Relaxed structures: Ba2TiSnO6

In Ba2TiSnO6, one O atom in 24 was replaced by N, P or Se. All runs used one cell of 40 atoms, in which the atoms and the lattice relaxed.

Ba2TiSnO6 (Fm-3m), relaxed in r2SCAN+D3(BJ):
{"group": "Fm-3m", "cell": {"a": 8.1}, "sites": [["Ba", "8c", 0.25, 0.25, 0.25], ["O", "24e", 0, 0, 0.2558], ["Sn", "4a", 0, 0, 0], ["Ti", "4b", 0, 0, 0.5]]}

Ba2TiSnO6 (Fm-3m), relaxed in HSE03:
{"group": "Fm-3m", "cell": {"a": 8.1}, "sites": [["Ba", "8c", 0.25, 0.25, 0.25], ["O", "24e", 0, 0, 0.2561], ["Sn", "4a", 0, 0, 0], ["Ti", "4b", 0, 0, 0.5]]}

N substituting for O in Ba2TiSnO6 (Fm-3m), 1 in 24, spin-polarized, relaxed in r2SCAN+D3(BJ):
{"group": "P4mm", "cell": {"a": 8.11, "c": 8.123}, "sites": [["Ba", "4d", 0.2481, 0.2481, 0.9975], ["Ba", "4d", 0.25, 0.25, 0.4983], ["N", "1b", 0.5, 0.5, 0.0053], ["O", "1a", 0, 0, 0.0033], ["O", "1a", 0, 0, 0.4916], ["O", "1b", 0.5, 0.5, 0.4957], ["O", "2c", 0, 0.5, 0.5032], ["O", "2c", 0, 0.5, 0.9925], ["O", "4e", 0, 0.2439, 0.2477], ["O", "4e", 0, 0.2554, 0.7476], ["O", "4f", 0.2422, 0.5, 0.7469], ["O", "4f", 0.2553, 0.5, 0.2493], ["Sn", "1a", 0, 0, 0.7474], ["Sn", "1b", 0.5, 0.5, 0.7466], ["Sn", "2c", 0, 0.5, 0.2478], ["Ti", "1a", 0, 0, 0.2494], ["Ti", "1b", 0.5, 0.5, 0.249], ["Ti", "2c", 0, 0.5, 0.7476]]}

N substituting for O in Ba2TiSnO6 (Fm-3m), 1 in 24, spin-polarized, relaxed in HSE06:
{"group": "P4mm", "cell": {"a": 8.105, "c": 8.123}, "sites": [["Ba", "4d", 0.2481, 0.2481, 0.9976], ["Ba", "4d", 0.2498, 0.2498, 0.4983], ["N", "1b", 0.5, 0.5, 0.0051], ["O", "1a", 0, 0, 0.0036], ["O", "1a", 0, 0, 0.4913], ["O", "1b", 0.5, 0.5, 0.4953], ["O", "2c", 0, 0.5, 0.5034], ["O", "2c", 0, 0.5, 0.9923], ["O", "4e", 0, 0.2436, 0.2477], ["O", "4e", 0, 0.2556, 0.7477], ["O", "4f", 0.2419, 0.5, 0.7468], ["O", "4f", 0.2557, 0.5, 0.2492], ["Sn", "1a", 0, 0, 0.7475], ["Sn", "1b", 0.5, 0.5, 0.7462], ["Sn", "2c", 0, 0.5, 0.2478], ["Ti", "1a", 0, 0, 0.2492], ["Ti", "1b", 0.5, 0.5, 0.2506], ["Ti", "2c", 0, 0.5, 0.7474]]}

N substituting for O in Ba2TiSnO6 (Fm-3m), 1 in 24, spin-polarized, relaxed in HSE03:
{"group": "P4mm", "cell": {"a": 8.109, "c": 8.127}, "sites": [["Ba", "4d", 0.2481, 0.2481, 0.9976], ["Ba", "4d", 0.2498, 0.2498, 0.4983], ["N", "1b", 0.5, 0.5, 0.0051], ["O", "1a", 0, 0, 0.0036], ["O", "1a", 0, 0, 0.4913], ["O", "1b", 0.5, 0.5, 0.4953], ["O", "2c", 0, 0.5, 0.5034], ["O", "2c", 0, 0.5, 0.9923], ["O", "4e", 0, 0.2436, 0.2477], ["O", "4e", 0, 0.2556, 0.7477], ["O", "4f", 0.2419, 0.5, 0.7468], ["O", "4f", 0.2557, 0.5, 0.2492], ["Sn", "1a", 0, 0, 0.7474], ["Sn", "1b", 0.5, 0.5, 0.7462], ["Sn", "2c", 0, 0.5, 0.2478], ["Ti", "1a", 0, 0, 0.2492], ["Ti", "1b", 0.5, 0.5, 0.2505], ["Ti", "2c", 0, 0.5, 0.7474]]}

P substituting for O in Ba2TiSnO6 (Fm-3m), 1 in 24, spin-polarized, relaxed in r2SCAN:
{"group": "P4mm", "cell": {"a": 8.135, "c": 8.453}, "sites": [["Ba", "4d", 0.2383, 0.2383, 0.9955], ["Ba", "4d", 0.2472, 0.2472, 0.4974], ["O", "1a", 0, 0, 0.4904], ["O", "1a", 0, 0, 0.9964], ["O", "1b", 0.5, 0.5, 0.4989], ["O", "2c", 0, 0.5, 0.0009], ["O", "2c", 0, 0.5, 0.5028], ["O", "4e", 0, 0.2415, 0.2492], ["O", "4e", 0, 0.2545, 0.745], ["O", "4f", 0.238, 0.5, 0.7329], ["O", "4f", 0.2545, 0.5, 0.2674], ["P", "1b", 0.5, 0.5, 0.0056], ["Sn", "1a", 0, 0, 0.7453], ["Sn", "1b", 0.5, 0.5, 0.7313], ["Sn", "2c", 0, 0.5, 0.2466], ["Ti", "1a", 0, 0, 0.2586], ["Ti", "1b", 0.5, 0.5, 0.2785], ["Ti", "2c", 0, 0.5, 0.7324]]}

P substituting for O in Ba2TiSnO6 (Fm-3m), 1 in 24, spin-polarized, relaxed in PBEsol:
{"group": "P4mm", "cell": {"a": 8.103, "c": 8.384}, "sites": [["Ba", "4d", 0.2388, 0.2388, 0.9955], ["Ba", "4d", 0.2469, 0.2469, 0.4979], ["O", "1a", 0, 0, 0.0001], ["O", "1a", 0, 0, 0.4899], ["O", "1b", 0.5, 0.5, 0.4984], ["O", "2c", 0, 0.5, 0.5028], ["O", "2c", 0, 0.5, 0.9967], ["O", "4e", 0, 0.2414, 0.2475], ["O", "4e", 0, 0.2549, 0.7469], ["O", "4f", 0.2375, 0.5, 0.7327], ["O", "4f", 0.2553, 0.5, 0.2663], ["P", "1b", 0.5, 0.5, 0.0063], ["Sn", "1a", 0, 0, 0.7453], ["Sn", "1b", 0.5, 0.5, 0.7318], ["Sn", "2c", 0, 0.5, 0.247], ["Ti", "1a", 0, 0, 0.2548], ["Ti", "1b", 0.5, 0.5, 0.2786], ["Ti", "2c", 0, 0.5, 0.7368]]}

P substituting for O in Ba2TiSnO6 (Fm-3m), 1 in 24, spin-polarized, relaxed in r2SCAN+D3(BJ):
{"group": "P4mm", "cell": {"a": 8.114, "c": 8.401}, "sites": [["Ba", "4d", 0.2389, 0.2389, 0.9959], ["Ba", "4d", 0.2469, 0.2469, 0.4977], ["O", "1a", 0, 0, 0.4906], ["O", "1a", 0, 0, 0.9988], ["O", "1b", 0.5, 0.5, 0.4984], ["O", "2c", 0, 0.5, 0.5026], ["O", "2c", 0, 0.5, 0.9985], ["O", "4e", 0, 0.2418, 0.2483], ["O", "4e", 0, 0.2543, 0.7462], ["O", "4f", 0.2382, 0.5, 0.7332], ["O", "4f", 0.2544, 0.5, 0.2659], ["P", "1b", 0.5, 0.5, 0.0054], ["Sn", "1a", 0, 0, 0.7454], ["Sn", "1b", 0.5, 0.5, 0.731], ["Sn", "2c", 0, 0.5, 0.2471], ["Ti", "1a", 0, 0, 0.2558], ["Ti", "1b", 0.5, 0.5, 0.2778], ["Ti", "2c", 0, 0.5, 0.7357]]}

P substituting for O in Ba2TiSnO6 (Fm-3m), 1 in 24, spin-polarized, relaxed in HSE03:
{"group": "P4mm", "cell": {"a": 8.099, "c": 8.489}, "sites": [["Ba", "4d", 0.2375, 0.2375, 0.9948], ["Ba", "4d", 0.2478, 0.2478, 0.4969], ["O", "1a", 0, 0, 0.4899], ["O", "1a", 0, 0, 0.992], ["O", "1b", 0.5, 0.5, 0.4996], ["O", "2c", 0, 0.5, 0.0049], ["O", "2c", 0, 0.5, 0.5033], ["O", "4e", 0, 0.2407, 0.2505], ["O", "4e", 0, 0.2552, 0.7432], ["O", "4f", 0.2377, 0.5, 0.7322], ["O", "4f", 0.2551, 0.5, 0.2696], ["P", "1b", 0.5, 0.5, 0.0063], ["Sn", "1a", 0, 0, 0.7448], ["Sn", "1b", 0.5, 0.5, 0.7317], ["Sn", "2c", 0, 0.5, 0.246], ["Ti", "1a", 0, 0, 0.2635], ["Ti", "1b", 0.5, 0.5, 0.2808], ["Ti", "2c", 0, 0.5, 0.7268]]}

Se substituting for O in Ba2TiSnO6 (Fm-3m), 1 in 24, relaxed in r2SCAN (doubtful):
{"group": "P4mm", "cell": {"a": 8.11, "c": 8.618}, "sites": [["Ba", "4d", 0.2356, 0.2356, 0.9949], ["Ba", "4d", 0.2478, 0.2478, 0.4965], ["O", "1a", 0, 0, 0.4911], ["O", "1a", 0, 0, 0.986], ["O", "1b", 0.5, 0.5, 0.4985], ["O", "2c", 0, 0.5, 0.0093], ["O", "2c", 0, 0.5, 0.5029], ["O", "4e", 0, 0.2404, 0.2521], ["O", "4e", 0, 0.2559, 0.7413], ["O", "4f", 0.2396, 0.5, 0.7294], ["O", "4f", 0.2549, 0.5, 0.2739], ["Se", "1b", 0.5, 0.5, 0.0056], ["Sn", "1a", 0, 0, 0.7444], ["Sn", "1b", 0.5, 0.5, 0.728], ["Sn", "2c", 0, 0.5, 0.2465], ["Ti", "1a", 0, 0, 0.2687], ["Ti", "1b", 0.5, 0.5, 0.2846], ["Ti", "2c", 0, 0.5, 0.7218]]}

Se substituting for O in Ba2TiSnO6 (Fm-3m), 1 in 24, relaxed in PBEsol:
{"group": "P4mm", "cell": {"a": 8.086, "c": 8.503}, "sites": [["Ba", "4d", 0.2364, 0.2364, 0.9943], ["Ba", "4d", 0.2469, 0.2469, 0.4965], ["O", "1a", 0, 0, 0.4899], ["O", "1a", 0, 0, 0.9954], ["O", "1b", 0.5, 0.5, 0.4981], ["O", "2c", 0, 0.5, 0.0022], ["O", "2c", 0, 0.5, 0.5038], ["O", "4e", 0, 0.2407, 0.2492], ["O", "4e", 0, 0.2557, 0.745], ["O", "4f", 0.239, 0.5, 0.7304], ["O", "4f", 0.2553, 0.5, 0.2727], ["Se", "1b", 0.5, 0.5, 0.0065], ["Sn", "1a", 0, 0, 0.7449], ["Sn", "1b", 0.5, 0.5, 0.7284], ["Sn", "2c", 0, 0.5, 0.2459], ["Ti", "1a", 0, 0, 0.2593], ["Ti", "1b", 0.5, 0.5, 0.2842], ["Ti", "2c", 0, 0.5, 0.7283]]}

Se substituting for O in Ba2TiSnO6 (Fm-3m), 1 in 24, relaxed in r2SCAN+D3(BJ):
{"group": "P4mm", "cell": {"a": 8.096, "c": 8.524}, "sites": [["Ba", "4d", 0.2366, 0.2366, 0.9952], ["Ba", "4d", 0.2469, 0.2469, 0.4967], ["O", "1a", 0, 0, 0.4907], ["O", "1a", 0, 0, 0.9929], ["O", "1b", 0.5, 0.5, 0.4978], ["O", "2c", 0, 0.5, 0.0044], ["O", "2c", 0, 0.5, 0.5034], ["O", "4e", 0, 0.2411, 0.2503], ["O", "4e", 0, 0.2552, 0.7438], ["O", "4f", 0.2397, 0.5, 0.7303], ["O", "4f", 0.2546, 0.5, 0.2718], ["Se", "1b", 0.5, 0.5, 0.0053], ["Sn", "1a", 0, 0, 0.7452], ["Sn", "1b", 0.5, 0.5, 0.7276], ["Sn", "2c", 0, 0.5, 0.2463], ["Ti", "1a", 0, 0, 0.2617], ["Ti", "1b", 0.5, 0.5, 0.2834], ["Ti", "2c", 0, 0.5, 0.7271]]}

Se substituting for O in Ba2TiSnO6 (Fm-3m), 1 in 24, relaxed in HSE06:
{"group": "P4mm", "cell": {"a": 8.069, "c": 8.687}, "sites": [["Ba", "4d", 0.2346, 0.2346, 0.9944], ["Ba", "4d", 0.2487, 0.2487, 0.4961], ["O", "1a", 0, 0, 0.4917], ["O", "1a", 0, 0, 0.9789], ["O", "1b", 0.5, 0.5, 0.4989], ["O", "2c", 0, 0.5, 0.0149], ["O", "2c", 0, 0.5, 0.5027], ["O", "4e", 0, 0.2395, 0.2541], ["O", "4e", 0, 0.2569, 0.7387], ["O", "4f", 0.2393, 0.5, 0.728], ["O", "4f", 0.2555, 0.5, 0.2765], ["Se", "1b", 0.5, 0.5, 0.0056], ["Sn", "1a", 0, 0, 0.7426], ["Sn", "1b", 0.5, 0.5, 0.7281], ["Sn", "2c", 0, 0.5, 0.2471], ["Ti", "1a", 0, 0, 0.2753], ["Ti", "1b", 0.5, 0.5, 0.2867], ["Ti", "2c", 0, 0.5, 0.7158]]}

Se substituting for O in Ba2TiSnO6 (Fm-3m), 1 in 24, relaxed in HSE03:
{"group": "P4mm", "cell": {"a": 8.073, "c": 8.694}, "sites": [["Ba", "4d", 0.2346, 0.2346, 0.9943], ["Ba", "4d", 0.2488, 0.2488, 0.4961], ["O", "1a", 0, 0, 0.4917], ["O", "1a", 0, 0, 0.9787], ["O", "1b", 0.5, 0.5, 0.499], ["O", "2c", 0, 0.5, 0.0151], ["O", "2c", 0, 0.5, 0.5027], ["O", "4e", 0, 0.2395, 0.2541], ["O", "4e", 0, 0.2569, 0.7387], ["O", "4f", 0.2393, 0.5, 0.728], ["O", "4f", 0.2555, 0.5, 0.2766], ["Se", "1b", 0.5, 0.5, 0.0057], ["Sn", "1a", 0, 0, 0.7425], ["Sn", "1b", 0.5, 0.5, 0.7281], ["Sn", "2c", 0, 0.5, 0.2471], ["Ti", "1a", 0, 0, 0.2755], ["Ti", "1b", 0.5, 0.5, 0.2867], ["Ti", "2c", 0, 0.5, 0.7157]]}
